Crystal record: NbSeSBr2 (C2/m)

The starting structure is that of NbS2Cl2 (C2/m), with half of the S replaced by Se and Cl replaced by Br in one ordered arrangement.

The geometry is from r2SCAN+D3(BJ) (VASP, 450 eV cutoff) under symmetry constraints. Single-point runs followed with the hybrid HSE06@PBE (GPAW). Values from PBE+D3(BJ) (GPAW) follow a separate relaxation.

Computing times, on virtual CPUs of a shared server
Method | k-points | One run
r2SCAN+D3(BJ) (VASP) | 5×5×4 | not given
r2SCAN+D3(BJ) (GPAW) | 5×5×4 | 9 min on 2 CPUs
PBE+D3(BJ) (GPAW) | 5×5×4 | 3.8 min on 2 CPUs
r2SCAN (GPAW) | 5×5×4 | 8.9 min on 2 CPUs
HSE06@PBE (GPAW) | 3×3×2 | 2 min on 2 CPUs
One run is the wall time to compute the 10-atom cell from scratch, at fixed geometry with those k-points, plus any analysis of its bands, orbitals and charges, which differs between methods.

The HSE06@PBE k-mesh misses a band edge, which was reached by a step of 0.09 eV along the r2SCAN+D3(BJ) bands. The formation energy's elemental references include the Br2 molecule and the S8 molecule.

The crystal is monoclinic (C2/m). Its primitive cell in extended XYZ format, in Å:
10
Lattice="3.322 -5.7756 0.0648 3.322 5.7756 0.0648 -2.5316 0 6.3944" pbc="T T T"
S 4.09 0 4.5
S 0.023 0 2.024
Se 1.921 0 1.02
Se 2.191 0 5.504
Br -0.405 -2.376 4.911
Br 4.518 -2.376 1.613
Br 4.518 2.376 1.613
Br -0.405 2.376 4.911
Nb 3.322 4.327 0.065
Nb 3.322 -4.327 0.065

Band gap (eV): r2SCAN+D3(BJ) gives 1.21, HSE06@PBE gives 1.78, PBE+D3(BJ) gives 0.86
Formation energy (eV/atom): r2SCAN+D3(BJ) gives −1.072, PBE+D3(BJ) gives −0.957
Volume per atom (Å³): r2SCAN+D3(BJ) gives 24.73, PBE+D3(BJ) gives 24.19
Harmonic-mean electron mass (m_e): r2SCAN+D3(BJ) gives 1.339, PBE+D3(BJ) gives 1.534

In r2SCAN+D3(BJ) the gap is nearly direct; the valence edge is mainly Nb d; the conduction edge is mainly Nb d.

At 0 K, the machine-learned potential MACE-MPA-0+D3(BJ) finds no imaginary vibration in a supercell of 80 atoms.